Relaxed structures: CuIn2

In CuIn2, every In atom was replaced by Al, Sn or Bi. Each began in the structure of CuIn2, and the atoms and the lattice relaxed within its symmetry.

CuIn2 (I4/mmm), unstable to distortion according to a learned potential, relaxed in PBE+D3(BJ) (VASP):
{"group": "I4/mmm", "cell": {"a": 3.092, "c": 12.477}, "sites": [["Cu", "2a", 0, 0, 0], ["In", "4e", 0, 0, 0.3554]]}

CuAl2 (I4/mmm), relaxed in PBE+D3(BJ) (VASP):
{"group": "I4/mmm", "cell": {"a": 2.729, "c": 11.295}, "sites": [["Al", "4e", 0, 0, 0.3445], ["Cu", "2a", 0, 0, 0]]}

CuSn2 (I4/mmm), relaxed in PBE+D3(BJ) (VASP):
{"group": "I4/mmm", "cell": {"a": 3.164, "c": 12.528}, "sites": [["Cu", "2a", 0, 0, 0], ["Sn", "4e", 0, 0, 0.3586]]}

CuBi2 (I4/mmm), held on the lattice of CuIn2, relaxed in PBE+D3(BJ) (VASP):
{"group": "I4/mmm", "cell": {"a": 3.092, "c": 12.477}, "sites": [["Bi", "4e", 0, 0, 0.3565], ["Cu", "2a", 0, 0, 0]]}
